Crystal record: Mg3Cu2O5 (I4/mmm)

Mg3Cu2O5 was derived from Mg3Zn2O5 (I4/mmm; itself made from MgO by substitution) by replacing Zn by Cu.

Method
The geometry is from PBEsol (Quantum ESPRESSO, 60 Ry cutoff) under symmetry constraints. Values from the machine-learned potential SevenNet-l3i5 follow a separate relaxation.

Computing times, on virtual CPUs of a shared server
Method | k-points | One run
PBEsol (Quantum ESPRESSO) | 11×11×11 | 1.8 min on 12 CPUs
TPSS (VASP) | 11×11×11 | not given
SevenNet-l3i5 | n/a | under 1 s on 1 CPU
One run is the wall time to compute the 10-atom cell from scratch, at fixed geometry with those k-points, plus any analysis of its bands, orbitals and charges, which differs between methods.

A machine-learned potential finds that this structure, once disturbed, distorts and gains at least 11 meV per atom. The density of states is a broadened average over interpolated bands, and can be 20% or more from the value at the Fermi level itself.

Structure
The crystal is tetragonal (I4/mmm). Its primitive cell in fractional coordinates:
a, b, c = 2.979, 2.979, 10.65 Å; α, β, γ = 98.04°, 81.96°, 90°
O 0.7998 0.2002 0.4004
O 0.2002 0.7998 0.5996
O 0.5986 0.4014 0.8029
O 0 0 0
O 0.4014 0.5986 0.1971
Mg 0.302 0.698 0.396
Mg 0.698 0.302 0.604
Mg 0.5 0.5 0
Cu 0.9004 0.0996 0.1993
Cu 0.0996 0.9004 0.8007

Stability
At 0 K, local-orbital PBE in the program SIESTA finds no imaginary vibration at the zone centre, though SevenNet-l3i5 finds it unstable, with imaginary vibration in a supercell of 40 atoms (down to 217i cm⁻¹).

Properties
Property | Method and value
Formation energy (eV/atom) | PBEsol gives −1.874, SevenNet-l3i5 gives −1.796
Volume per atom (Å³) | PBEsol gives 9.26, SevenNet-l3i5 gives 9.57
Bulk modulus (GPa) | SevenNet-l3i5 gives 163
Density of states at E_F (states/eV per atom) | PBEsol gives 0.26

It has no band gap in PBEsol, and the states at the Fermi level are mainly Cu d and O p.